Relaxed structures: WMoN2

In WMoN2, every Mo atom was replaced by Al or Cr. Each began in the structure of WMoN2, and the atoms and the lattice relaxed within its symmetry.

WMoN2 (P3m1), relaxed in PBE (VASP):
{"group": "P3m1", "cell": {"a": 2.938, "c": 6.359}, "sites": [["Mo", "1b", "1/3", "2/3", 0.3464], ["N", "1b", "1/3", "2/3", 0.0313], ["N", "1c", "2/3", "1/3", 0.5299], ["W", "1c", "2/3", "1/3", 0.8424]]}

WCrN2 (P3m1), spin-polarized, relaxed in PBE (VASP):
{"group": "P3m1", "cell": {"a": 3.008, "c": 5.742}, "sites": [["Cr", "1b", "1/3", "2/3", 0.3781], ["N", "1b", "1/3", "2/3", 0.047], ["N", "1c", "2/3", "1/3", 0.488], ["W", "1c", "2/3", "1/3", 0.8369]]}

WCrN2 (P3m1), held on the lattice of WMoN2, spin-polarized, relaxed in PBE (VASP):
{"group": "P3m1", "cell": {"a": 2.938, "c": 6.359}, "sites": [["Cr", "1b", "1/3", "2/3", 0.3669], ["N", "1b", "1/3", "2/3", 0.0448], ["N", "1c", "2/3", "1/3", 0.4982], ["W", "1c", "2/3", "1/3", 0.8401]]}
